Relaxed structures: ZrAg2In

In ZrAg2In, every Zr atom was replaced by Ti, Hf or Ta. Each began in the structure of ZrAg2In, and the atoms and the lattice relaxed within its symmetry.

ZrAg2In (P2/m), relaxed in BEEF-vdW (VASP):
{"group": "P2/m", "cell": {"a": 2.984, "b": 4.885, "c": 5.81, "beta": 91.6}, "sites": [["Ag", "2m", 0.4638, 0, 0.7623], ["In", "1h", 0.5, 0.5, 0.5], ["Zr", "1b", 0, 0.5, 0]]}

ZrAg2In (P2/m), relaxed in HSE06 (our DFT code):
{"group": "P2/m", "cell": {"a": 2.976, "b": 4.795, "c": 5.699, "beta": 94.52}, "sites": [["Ag", "2m", 0.3985, 0, 0.7584], ["In", "1h", 0.5, 0.5, 0.5], ["Zr", "1b", 0, 0.5, 0]]}

ZrAg2In (P2/m), relaxed in vdW-DF (SIESTA):
{"group": "P2/m", "cell": {"a": 3.009, "b": 4.923, "c": 5.885, "beta": 92.35}, "sites": [["Ag", "2m", 0.4452, 0, 0.7635], ["In", "1h", 0.5, 0.5, 0.5], ["Zr", "1b", 0, 0.5, 0]]}

TiAg2In (P2/m), unstable to distortion according to a learned potential, relaxed in BEEF-vdW (VASP):
{"group": "P2/m", "cell": {"a": 2.909, "b": 4.888, "c": 5.45, "beta": 94.1}, "sites": [["Ag", "2m", 0.2842, 0, 0.7619], ["In", "1h", 0.5, 0.5, 0.5], ["Ti", "1b", 0, 0.5, 0]]}

TiAg2In (P2/m), unstable to distortion according to a learned potential, relaxed in r2SCAN (our DFT code):
{"group": "P2/m", "cell": {"a": 2.858, "b": 4.786, "c": 5.39, "beta": 94.12}, "sites": [["Ag", "2m", 0.2997, 0, 0.7614], ["In", "1h", 0.5, 0.5, 0.5], ["Ti", "1b", 0, 0.5, 0]]}

TiAg2In (P2/m), unstable to distortion according to a learned potential, relaxed in HSE06 (our DFT code):
{"group": "P2/m", "cell": {"a": 2.878, "b": 4.865, "c": 5.312, "beta": 93.5}, "sites": [["Ag", "2m", 0.2877, 0, 0.7603], ["In", "1h", 0.5, 0.5, 0.5], ["Ti", "1b", 0, 0.5, 0]]}

TiAg2In (P2/m), unstable to distortion according to a learned potential, relaxed in vdW-DF (SIESTA):
{"group": "P2/m", "cell": {"a": 2.954, "b": 4.961, "c": 5.476, "beta": 93.64}, "sites": [["Ag", "2m", 0.2853, 0, 0.7633], ["In", "1h", 0.5, 0.5, 0.5], ["Ti", "1b", 0, 0.5, 0]]}

HfAg2In (P2/m), relaxed in BEEF-vdW (VASP):
{"group": "P2/m", "cell": {"a": 2.977, "b": 4.854, "c": 5.744, "beta": 94.15}, "sites": [["Ag", "2m", 0.3886, 0, 0.7612], ["Hf", "1b", 0, 0.5, 0], ["In", "1h", 0.5, 0.5, 0.5]]}

HfAg2In (P2/m), relaxed in HSE06 (our DFT code):
{"group": "P2/m", "cell": {"a": 2.966, "b": 4.777, "c": 5.683, "beta": 94.74}, "sites": [["Ag", "2m", 0.3935, 0, 0.7593], ["Hf", "1b", 0, 0.5, 0], ["In", "1h", 0.5, 0.5, 0.5]]}

HfAg2In (P2/m), relaxed in vdW-DF (SIESTA):
{"group": "P2/m", "cell": {"a": 2.999, "b": 4.877, "c": 5.871, "beta": 93.87}, "sites": [["Ag", "2m", 0.4145, 0, 0.7641], ["Hf", "1b", 0, 0.5, 0], ["In", "1h", 0.5, 0.5, 0.5]]}

TaAg2In (P2/m), unstable to distortion according to a learned potential, relaxed in BEEF-vdW (VASP):
{"group": "P2/m", "cell": {"a": 2.921, "b": 4.916, "c": 5.42, "beta": 93.64}, "sites": [["Ag", "2m", 0.2985, 0, 0.7621], ["In", "1h", 0.5, 0.5, 0.5], ["Ta", "1b", 0, 0.5, 0]]}

TaAg2In (P2/m), unstable to distortion according to a learned potential, relaxed in r2SCAN (our DFT code):
{"group": "P2/m", "cell": {"a": 2.88, "b": 4.807, "c": 5.376, "beta": 93.78}, "sites": [["Ag", "2m", 0.3162, 0, 0.7616], ["In", "1h", 0.5, 0.5, 0.5], ["Ta", "1b", 0, 0.5, 0]]}

TaAg2In (P2/m), unstable to distortion according to a learned potential, relaxed in HSE06 (our DFT code):
{"group": "P2/m", "cell": {"a": 2.902, "b": 4.802, "c": 5.375, "beta": 94.76}, "sites": [["Ag", "2m", 0.3101, 0, 0.7596], ["In", "1h", 0.5, 0.5, 0.5], ["Ta", "1b", 0, 0.5, 0]]}

TaAg2In (P2/m), unstable to distortion according to a learned potential, relaxed in vdW-DF (SIESTA):
{"group": "P2/m", "cell": {"a": 2.943, "b": 4.968, "c": 5.501, "beta": 93.72}, "sites": [["Ag", "2m", 0.2936, 0, 0.7636], ["In", "1h", 0.5, 0.5, 0.5], ["Ta", "1b", 0, 0.5, 0]]}

TiAg2In (P2/m), held on the lattice of ZrAg2In, relaxed in PBEsol (our DFT code):
{"group": "P2/m", "cell": {"a": 2.917, "b": 4.722, "c": 5.679, "beta": 91.07}, "sites": [["Ag", "2m", 0.4269, 0, 0.7665], ["In", "1h", 0.5, 0.5, 0.5], ["Ti", "1b", 0, 0.5, 0]]}

TiAg2In (P2/m), held on the lattice of ZrAg2In, relaxed in BEEF-vdW (VASP):
{"group": "P2/m", "cell": {"a": 2.984, "b": 4.885, "c": 5.809, "beta": 91.61}, "sites": [["Ag", "2m", 0.3523, 0, 0.7693], ["In", "1h", 0.5, 0.5, 0.5], ["Ti", "1b", 0, 0.5, 0]]}

TiAg2In (P2/m), held on the lattice of ZrAg2In, relaxed in HSE06 (our DFT code):
{"group": "P2/m", "cell": {"a": 2.978, "b": 4.787, "c": 5.703, "beta": 94.67}, "sites": [["Ag", "2m", 0.338, 0, 0.7649], ["In", "1h", 0.5, 0.5, 0.5], ["Ti", "1b", 0, 0.5, 0]]}
